Relaxed structures: LaYSc2O6

In LaYSc2O6, every Sc atom was replaced by Al, Ti, In or Lu. Each began in the structure of LaYSc2O6, and the atoms and the lattice relaxed within its symmetry.

LaYSc2O6 (P4/mmm), unstable to distortion according to a learned potential, relaxed in mBEEF (VASP):
{"group": "P4/mmm", "cell": {"a": 4.034, "c": 8.067}, "sites": [["La", "1c", 0.5, 0.5, 0], ["O", "1a", 0, 0, 0], ["O", "1b", 0, 0, 0.5], ["O", "4i", 0, 0.5, 0.256], ["Sc", "2g", 0, 0, 0.2529], ["Y", "1d", 0.5, 0.5, 0.5]]}

LaYAl2O6 (P4/mmm), unstable to distortion according to a learned potential, relaxed in mBEEF (VASP):
{"group": "P4/mmm", "cell": {"a": 3.734, "c": 7.466}, "sites": [["Al", "2g", 0, 0, 0.2551], ["La", "1c", 0.5, 0.5, 0], ["O", "1a", 0, 0, 0], ["O", "1b", 0, 0, 0.5], ["O", "4i", 0, 0.5, 0.257], ["Y", "1d", 0.5, 0.5, 0.5]]}

LaYTi2O6 (P4/mmm), unstable to distortion according to a learned potential, relaxed in r2SCAN (VASP):
{"group": "P4/mmm", "cell": {"a": 3.901, "c": 7.792}, "sites": [["La", "1c", 0.5, 0.5, 0], ["O", "1a", 0, 0, 0], ["O", "1b", 0, 0, 0.5], ["O", "4i", 0, 0.5, 0.2586], ["Ti", "2g", 0, 0, 0.2538], ["Y", "1d", 0.5, 0.5, 0.5]]}

LaYTi2O6 (P4/mmm), unstable to distortion according to a learned potential, relaxed in mBEEF (VASP):
{"group": "P4/mmm", "cell": {"a": 3.901, "c": 7.782}, "sites": [["La", "1c", 0.5, 0.5, 0], ["O", "1a", 0, 0, 0], ["O", "1b", 0, 0, 0.5], ["O", "4i", 0, 0.5, 0.2593], ["Ti", "2g", 0, 0, 0.2539], ["Y", "1d", 0.5, 0.5, 0.5]]}

LaYIn2O6 (P4/mmm), unstable to distortion according to a learned potential, relaxed in mBEEF (VASP):
{"group": "P4/mmm", "cell": {"a": 4.117, "c": 8.237}, "sites": [["In", "2g", 0, 0, 0.252], ["La", "1c", 0.5, 0.5, 0], ["O", "1a", 0, 0, 0], ["O", "1b", 0, 0, 0.5], ["O", "4i", 0, 0.5, 0.2555], ["Y", "1d", 0.5, 0.5, 0.5]]}

LaYLu2O6 (P4/mmm), unstable to distortion according to a learned potential, relaxed in r2SCAN (VASP):
{"group": "P4/mmm", "cell": {"a": 4.204, "c": 8.405}, "sites": [["La", "1c", 0.5, 0.5, 0], ["Lu", "2g", 0, 0, 0.2524], ["O", "1a", 0, 0, 0], ["O", "1b", 0, 0, 0.5], ["O", "4i", 0, 0.5, 0.2555], ["Y", "1d", 0.5, 0.5, 0.5]]}

LaYLu2O6 (P4/mmm), unstable to distortion according to a learned potential, relaxed in mBEEF (VASP):
{"group": "P4/mmm", "cell": {"a": 4.204, "c": 8.392}, "sites": [["La", "1c", 0.5, 0.5, 0], ["Lu", "2g", 0, 0, 0.2521], ["O", "1a", 0, 0, 0], ["O", "1b", 0, 0, 0.5], ["O", "4i", 0, 0.5, 0.2549], ["Y", "1d", 0.5, 0.5, 0.5]]}

LaYTi2O6 (P4/mmm), held on the lattice of LaYSc2O6, relaxed in r2SCAN (VASP):
{"group": "P4/mmm", "cell": {"a": 4.026, "c": 8.048}, "sites": [["La", "1c", 0.5, 0.5, 0], ["O", "1a", 0, 0, 0], ["O", "1b", 0, 0, 0.5], ["O", "4i", 0, 0.5, 0.2586], ["Ti", "2g", 0, 0, 0.255], ["Y", "1d", 0.5, 0.5, 0.5]]}

LaYTi2O6 (P4/mmm), held on the lattice of LaYSc2O6, relaxed in PBEsol (VASP):
{"group": "P4/mmm", "cell": {"a": 4.002, "c": 8.0}, "sites": [["La", "1c", 0.5, 0.5, 0], ["O", "1a", 0, 0, 0], ["O", "1b", 0, 0, 0.5], ["O", "4i", 0, 0.5, 0.2575], ["Ti", "2g", 0, 0, 0.2542], ["Y", "1d", 0.5, 0.5, 0.5]]}

LaYTi2O6 (P4/mmm), held on the lattice of LaYSc2O6, relaxed in mBEEF (VASP):
{"group": "P4/mmm", "cell": {"a": 4.034, "c": 8.067}, "sites": [["La", "1c", 0.5, 0.5, 0], ["O", "1a", 0, 0, 0], ["O", "1b", 0, 0, 0.5], ["O", "4i", 0, 0.5, 0.2591], ["Ti", "2g", 0, 0, 0.2545], ["Y", "1d", 0.5, 0.5, 0.5]]}
